Relaxed structures: MnFe2Co4Pd2

In MnFe2Co4Pd2, every Pd atom was replaced by Ni or Pt. Each began in the structure of MnFe2Co4Pd2, and the atoms and the lattice relaxed within its symmetry.

MnFe2Co4Ni2 (P3m1), held on the lattice of MnFe2Co4Pd2, spin-polarized, relaxed in PBEsol (doubtful):
{"group": "P3m1", "cell": {"a": 2.553, "c": 18.549}, "sites": [["Co", "1b", "1/3", "2/3", 0.2222], ["Co", "1c", "2/3", "1/3", 0.1144], ["Co", "1c", "2/3", "1/3", 0.4406], ["Co", "1c", "2/3", "1/3", 0.7768], ["Fe", "1b", "1/3", "2/3", 0.5537], ["Fe", "1b", "1/3", "2/3", 0.8907], ["Mn", "1a", 0, 0, 0.3338], ["Ni", "1a", 0, 0, 0.0022], ["Ni", "1a", 0, 0, 0.6657]]}
